Relaxed structures: MgPbSnSe3

In MgPbSnSe3, every Mg atom was replaced by Be or Cd. Each began in the structure of MgPbSnSe3, and the atoms and the lattice relaxed within its symmetry.

MgPbSnSe3 (P3m1), relaxed in LAK (VASP):
{"group": "P3m1", "cell": {"a": 4.226, "c": 10.534}, "sites": [["Mg", "1a", 0, 0, 0.3334], ["Pb", "1b", "1/3", "2/3", 0.0086], ["Se", "1a", 0, 0, 0.8287], ["Se", "1b", "1/3", "2/3", 0.4768], ["Se", "1c", "2/3", "1/3", 0.1984], ["Sn", "1c", "2/3", "1/3", 0.6541]]}

MgPbSnSe3 (P3m1), relaxed in BLYP (SIESTA):
{"group": "P3m1", "cell": {"a": 4.297, "c": 10.671}, "sites": [["Mg", "1a", 0, 0, 0.3337], ["Pb", "1b", "1/3", "2/3", 0.0087], ["Se", "1a", 0, 0, 0.829], ["Se", "1b", "1/3", "2/3", 0.4763], ["Se", "1c", "2/3", "1/3", 0.1975], ["Sn", "1c", "2/3", "1/3", 0.6547]]}

CdPbSnSe3 (P3m1), relaxed in LAK (VASP):
{"group": "P3m1", "cell": {"a": 4.318, "c": 11.241}, "sites": [["Cd", "1a", 0, 0, 0.3054], ["Pb", "1b", "1/3", "2/3", 0.9879], ["Se", "1a", 0, 0, 0.8499], ["Se", "1b", "1/3", "2/3", 0.5072], ["Se", "1c", "2/3", "1/3", 0.2106], ["Sn", "1c", "2/3", "1/3", 0.6389]]}

CdPbSnSe3 (P3m1), relaxed in BLYP (SIESTA):
{"group": "P3m1", "cell": {"a": 4.371, "c": 10.663}, "sites": [["Cd", "1a", 0, 0, 0.3333], ["Pb", "1b", "1/3", "2/3", 0.0055], ["Se", "1a", 0, 0, 0.8293], ["Se", "1b", "1/3", "2/3", 0.486], ["Se", "1c", "2/3", "1/3", 0.1897], ["Sn", "1c", "2/3", "1/3", 0.6562]]}

CdPbSnSe3 (P3m1), held on the lattice of MgPbSnSe3, relaxed in PBEsol (VASP):
{"group": "P3m1", "cell": {"a": 4.133, "c": 10.202}, "sites": [["Cd", "1a", 0, 0, 0.3358], ["Pb", "1b", "1/3", "2/3", 0.0057], ["Se", "1a", 0, 0, 0.8259], ["Se", "1b", "1/3", "2/3", 0.4865], ["Se", "1c", "2/3", "1/3", 0.1889], ["Sn", "1c", "2/3", "1/3", 0.6571]]}
